Relaxed structures: NaSnP

Biaxial strain was applied to NaSnP in the (10-10) plane. Positive strain is tensile. Indices refer to the conventional cell of the ordered crystal (P63mc). The atoms and the rest of the lattice relaxed, so that the only stress is the imposed one.

NaSnP (P63mc), relaxed in PBE (our DFT code):
{"group": "P6_3mc", "cell": {"a": 3.931, "c": 11.747}, "sites": [["Na", "2b", "1/3", "2/3", 0.7236], ["P", "2b", "1/3", "2/3", 0.3863], ["Sn", "2a", 0, 0, 0.4993]]}

NaSnP (P63mc), relaxed in AM05 (VASP):
{"group": "P6_3mc", "cell": {"a": 3.877, "c": 11.727}, "sites": [["Na", "2b", "1/3", "2/3", 0.7223], ["P", "2b", "1/3", "2/3", 0.387], ["Sn", "2a", 0, 0, 0.4999]]}

NaSnP (P63mc), relaxed in RPBE (SIESTA):
{"group": "P6_3mc", "cell": {"a": 3.999, "c": 11.948}, "sites": [["Na", "2b", "1/3", "2/3", 0.724], ["P", "2b", "1/3", "2/3", 0.3863], ["Sn", "2a", 0, 0, 0.499]]}

NaSnP (P63mc), +1% biaxial strain in the (10-10) plane, relaxed in PBE (our DFT code):
{"group": "Cmc2_1", "cell": {"a": 3.971, "b": 6.782, "c": 11.864}, "sites": [["Na", "4a", 0, 0.3318, 0.2244], ["P", "4a", 0, 0.3337, 0.8865], ["Sn", "4a", 0, 0.0008, 0.4984]]}

NaSnP (P63mc), +1% biaxial strain in the (10-10) plane, relaxed in AM05 (VASP):
{"group": "Cmc2_1", "cell": {"a": 3.915, "b": 6.687, "c": 11.843}, "sites": [["Na", "4a", 0, 0.3318, 0.223], ["P", "4a", 0, 0.3336, 0.8873], ["Sn", "4a", 0, 0.001, 0.499]]}

NaSnP (P63mc), +1% biaxial strain in the (10-10) plane, relaxed in RPBE (SIESTA):
{"group": "Cmc2_1", "cell": {"a": 4.039, "b": 6.899, "c": 12.069}, "sites": [["Na", "4a", 0, 0.333, 0.2246], ["P", "4a", 0, 0.3331, 0.8865], ["Sn", "4a", 0, 0.0012, 0.4981]]}

NaSnP (P63mc), +2% biaxial strain in the (10-10) plane, relaxed in PBE (our DFT code):
{"group": "Cmc2_1", "cell": {"a": 4.01, "b": 6.756, "c": 11.982}, "sites": [["Na", "4a", 0, 0.3298, 0.2748], ["P", "4a", 0, 0.3345, 0.6134], ["Sn", "4a", 0, 0.0011, 0.0026]]}

NaSnP (P63mc), +2% biaxial strain in the (10-10) plane, relaxed in AM05 (VASP):
{"group": "Cmc2_1", "cell": {"a": 3.954, "b": 6.661, "c": 11.961}, "sites": [["Na", "4a", 0, 0.3303, 0.2238], ["P", "4a", 0, 0.3342, 0.8874], ["Sn", "4a", 0, 0.0017, 0.498]]}

NaSnP (P63mc), +2% biaxial strain in the (10-10) plane, relaxed in RPBE (SIESTA):
{"group": "Cmc2_1", "cell": {"a": 4.079, "b": 6.876, "c": 12.188}, "sites": [["Na", "4a", 0, 0.3331, 0.2258], ["P", "4a", 0, 0.3333, 0.8865], ["Sn", "4a", 0, 0.0018, 0.4969]]}

NaSnP (P63mc), +3% biaxial strain in the (10-10) plane, relaxed in PBE (our DFT code):
{"group": "Cmc2_1", "cell": {"a": 4.049, "b": 6.731, "c": 12.099}, "sites": [["Na", "4a", 0, 0.3274, 0.2263], ["P", "4a", 0, 0.3358, 0.8866], ["Sn", "4a", 0, 0.0009, 0.4963]]}

NaSnP (P63mc), +3% biaxial strain in the (10-10) plane, relaxed in AM05 (VASP):
{"group": "Cmc2_1", "cell": {"a": 3.993, "b": 6.636, "c": 12.078}, "sites": [["Na", "4a", 0, 0.3275, 0.2247], ["P", "4a", 0, 0.3356, 0.8876], ["Sn", "4a", 0, 0.0015, 0.497]]}

NaSnP (P63mc), +3% biaxial strain in the (10-10) plane, relaxed in r2SCAN (our DFT code):
{"group": "Cmc2_1", "cell": {"a": 4.021, "b": 6.685, "c": 11.973}, "sites": [["Na", "4a", 0, 0.3276, 0.2749], ["P", "4a", 0, 0.3357, 0.6126], ["Sn", "4a", 0, 0.001, 0.0033]]}

NaSnP (P63mc), +3% biaxial strain in the (10-10) plane, relaxed in RPBE (SIESTA):
{"group": "Cmc2_1", "cell": {"a": 4.119, "b": 6.852, "c": 12.308}, "sites": [["Na", "4a", 0, 0.3267, 0.2732], ["P", "4a", 0, 0.3365, 0.6135], ["Sn", "4a", 0, 0.0002, 0.5041]]}

NaSnP (P63mc), +3% biaxial strain in the (10-10) plane, other dimensions held, relaxed in PBE (our DFT code):
{"group": "Cmc2_1", "cell": {"a": 4.049, "b": 6.809, "c": 12.099}, "sites": [["Na", "4a", 0, 0.329, 0.2268], ["P", "4a", 0, 0.3353, 0.8865], ["Sn", "4a", 0, 0.0003, 0.4958]]}

NaSnP (P63mc), +3% biaxial strain in the (10-10) plane, other dimensions held, relaxed in AM05 (VASP):
{"group": "Cmc2_1", "cell": {"a": 3.993, "b": 6.714, "c": 12.078}, "sites": [["Na", "4a", 0, 0.329, 0.2251], ["P", "4a", 0, 0.3351, 0.8876], ["Sn", "4a", 0, 0.0008, 0.4965]]}

NaSnP (P63mc), +3% biaxial strain in the (10-10) plane, other dimensions held, relaxed in RPBE (SIESTA):
{"group": "Cmc2_1", "cell": {"a": 4.119, "b": 6.926, "c": 12.308}, "sites": [["Na", "4a", 0, 0.3331, 0.2728], ["P", "4a", 0, 0.3344, 0.6135], ["Sn", "4a", 0, 0.0005, 0.0045]]}
